Monoclinic La2C2P4ClF from first principles

La2C2P4ClF was derived from LaCN2F (P21/m) by replacing 50% of the F by Cl in an ordered pattern, then replacing N by P.

Method
VASP relaxed the cell in HSE06, with PBE PAW potentials (C, F, P, Cl, La), a 520 eV cutoff, Gaussian smearing of 0.02 eV, 25% exact exchange screened at 0.2 1/Å, and energies, forces and stresses corrected to twice the k-points along each axis by r2SCAN's change. A copy was also relaxed with r2SCAN (VASP).

Computing times, on virtual CPUs of a shared Intel Xeon server
Method | k-points | One run
HSE06 (VASP) | 3×4×2 | 5 min on 16 CPUs
r2SCAN (VASP) | 5×6×3 | 4 min on 6 CPUs
SCAN (VASP) | 5×6×3 | 9 min on 2 CPUs
One run is the wall time to compute the 10-atom cell from scratch, at fixed geometry with those k-points, plus any analysis of its bands, orbitals and charges, which differs between methods. Semilocal runs correct the energies, forces and stresses of HSE06 (VASP) for a coarse k-mesh, and a single run's time leaves them out.

An atom moved by 0.8 Å as the cell relaxed, so its bonds may not be those that it was built with. The cell's proportions changed by 24% as it relaxed. A machine-learned potential finds that this structure, once disturbed, distorts and gains at least 11 meV per atom. The formation energy's elemental references include diamond-cubic C and orthorhombic P. The HSE06 k-mesh is coarse, which can put its gap about 0.05 eV off.

Structure
data_La2C2P4ClF
_symmetry_space_group_name_H-M 'Pm'
_symmetry_Int_Tables_number 6
_cell_length_a 6.551
_cell_length_b 4.622
_cell_length_c 7.423
_cell_angle_alpha 90
_cell_angle_beta 102.55
_cell_angle_gamma 90
loop_
_atom_site_label
_atom_site_fract_x
_atom_site_fract_y
_atom_site_fract_z
C1 0.3276 0.5 0.8183
C2 0.6679 0 0.1765
P1 0.1238 0.5 0.9127
P2 0.8824 0 0.0991
P3 0.5259 0.5 0.7186
P4 0.4724 0 0.2803
Cl1 0.8232 0.5 0.4543
F1 0.1292 0 0.515
La1 0.1952 0.5 0.3457
La2 0.8524 0 0.6796

Properties
Property | Method and value
Band gap (eV) | HSE06 gives 0.45, r2SCAN gives 0.21
Formation energy (eV/atom) | HSE06 gives −0.843, r2SCAN gives −0.976
Volume per atom (Å³) | HSE06 gives 21.94, r2SCAN gives 22.00

In HSE06 the gap is indirect. The hybrid M06 in the program VASP has no result, as it failed a test of convergence.

Stability
At 0 K, the machine-learned potential PET-MAD-S 1.6 finds no imaginary vibration in a supercell of 40 atoms.